Computed properties of TaMoRuPt (Pmmm)

TaMoRuPt was derived from NbMoRuPt (Pmmm) by replacing Nb by Ta.

Our DFT code relaxed the cell in r2SCAN, with our DFT code's soft PAW datasets, plane waves to 500 eV, Gaussian smearing of 0.1 eV. A copy was also relaxed with PBEsol (our DFT code).

Computing times, on virtual CPUs of a shared Intel Xeon server
Method | k-points | One run
r2SCAN (our DFT code) | 10×10×10 | 1.8 min on 1 CPU
PBEsol (our DFT code) | 10×10×10 | 78 s on 1 CPU
r2SCAN+SOC (our DFT code) | 10×10×10 | 2.3 min on 2 CPUs
OFR2 (VASP) | 10×10×10 | not given
HSE06 (our DFT code) | 8×8×8 | 68 s on 4 CPUs
HSE12s+SOC (our DFT code) | 8×8×8 | 3.5 min on 12 CPUs
One run is the wall time to compute the 4-atom cell from scratch, at fixed geometry with those k-points, plus any analysis of its bands, orbitals and charges, which differs between methods.

The plasma energy is the unscreened one, from the bands' slopes on the Fermi surface, which was sampled on a fine grid of its own, and not on the k-mesh. It is not the plasmon's energy, which is shifted by transitions between bands. Among metals that have been measured, Drude fits to optical data mostly come within 10% of such values for simple and noble metals. They are up to about 40% lower for transition metals and their compounds, and lower still for strongly correlated ones. The mean over directions is a root mean square. Spin-orbit coupling can matter with Pt and Ta: in tests on metals with 5d elements, it lowered the plasma energy by 5% typically and 17% at most. The resistivity is only the part that phonons cause in a perfect, ordered crystal, by the Boltzmann equation with harmonic phonons and no thermal expansion. In tests, half of 74 compounds measured 1.1 to 2 times r2SCAN's value, or 1.2 to 2.1 times PBEsol's, in part from their defects. A quarter measured more, carbides often several times as much, and a few about a third less than was computed. Spin-orbit coupling is left out, and can matter with Pt or Ta: in tests with Ta, W, Re, Ir and Pt, leaving it out put the resistivity 4 to 36% low. The mean over directions is the inverse of the mean conductivity, and is near a polycrystal's value.

The crystal is orthorhombic, Pmmm (No. 47), with a = 3.905 Å, b = 3.943 Å, c = 3.981 Å. Its sites are Ta 1a (0, 0, 0); Mo 1g (0, 1/2, 1/2); Ru 1d (1/2, 0, 1/2); Pt 1f (1/2, 1/2, 0).

At 0 K, r2SCAN finds no imaginary vibration in a supercell of 108 atoms.

Property | r2SCAN | PBEsol
Formation energy (eV/atom) | −0.382 | −0.367
Volume per atom (Å³) | 15.33 | 15.09
Resistivity from phonons at 300 K (mean over directions), in μΩ cm | 12.3 | 11.1
Drude plasma energy (mean over directions), in eV | 7.01 | 7.06

It has no band gap in r2SCAN, and the states at the Fermi level are mainly Mo d and Ru d. It has none in HSE06 or HSE12s+SOC either.